Al3GaO4 (P1)

This crystal was derived from GaO (Imm2) by replacing 75% of the Ga by Al in an ordered pattern.

r2SCAN: meta-GGA DFT (our DFT code), gave the structure
HSE06: hybrid DFT (our DFT code), at the r2SCAN geometry
PBEsol: plane-wave DFT (our DFT code), relaxed for itself

Computing times, on virtual CPUs of a shared AMD EPYC server
Method | k-points | One run
r2SCAN (our DFT code) | 6×6×5 | 77 s on 1 CPU
PBEsol (our DFT code) | 6×6×5 | 50 s on 1 CPU
HSE06 (our DFT code) | 4×4×3 | 42 s on 1 CPU
B3LYP (our DFT code) | 4×4×3 | 46 s on 1 CPU
RPA@r2SCAN (VASP) | n/a | not given
One run is the wall time to compute the 8-atom cell from scratch, at fixed geometry with those k-points, plus any analysis of its bands, orbitals and charges, which differs between methods. The RPA's time for a cell covers about twenty starts of its program, on the primitive cell and several k-meshes, which count as one run.

Triclinic, P1 (No. 1), with a = 5.004 Å, b = 5.006 Å, c = 5.650 Å, α = 104.5°, β = 104.4°, γ = 111.3°
O (0.080, 0.570, 0.165), (0.589, 0.080, 0.675), (0.064, 0.595, 0.673), (0.564, 0.092, 0.170)
Al (0.663, 0.333, 0.503), (0.148, 0.842, 0.004), (0.835, 0.159, 0.003)
Ga (0.359, 0.632, 0.503)

Al has 3 O at 1.77 to 1.83 Å; Ga has 3 O at 1.93 to 1.94 Å.

Property | r2SCAN | HSE06 | PBEsol
Band gap (eV) | 2.82 | 3.38 | 2.35
Formation energy (eV/atom) | −2.398 | n/a | −2.214
Volume per atom (Å³) | 14.79 | n/a | 14.87
Mean static permittivity | 6.7 | n/a | 7.3
Bulk modulus (GPa) | n/a | n/a | 97
Harmonic-mean hole mass (m_e) | 1.50 | n/a | 1.40

In r2SCAN the gap is indirect; the valence edge is mainly Al p and O p; the conduction edge is mainly Al p and Ga p. The cohesive energies that follow leave out zero-point motion and spin-orbit coupling. Auxiliary-field quantum Monte Carlo (AFQMC, in our DFT code with VASP) gives a cohesive energy of 5.53 ± 0.08 eV/atom at the r2SCAN geometry, while PBEsol gives 5.72, r2SCAN gives 5.51, Hartree-Fock gives 3.83 and the RPA on Hartree-Fock's orbitals gives 5.19.

At 0 K, r2SCAN finds no imaginary vibration at the zone centre. Its r2SCAN energy of mixing from GaO and AlO in the Imm2 structure is −28 meV/atom. The RPA's numerical error is about 5 meV per atom in a crystal with a clear gap and 15 in one without, or at times three times that, so it doesn't resolve smaller differences. In RPA@r2SCAN (VASP), at the r2SCAN geometry, this crystal's formation energy from the elements is −2.479 eV/atom, and its energy of mixing from GaO and AlO in the Imm2 structure is −21.6 meV/atom.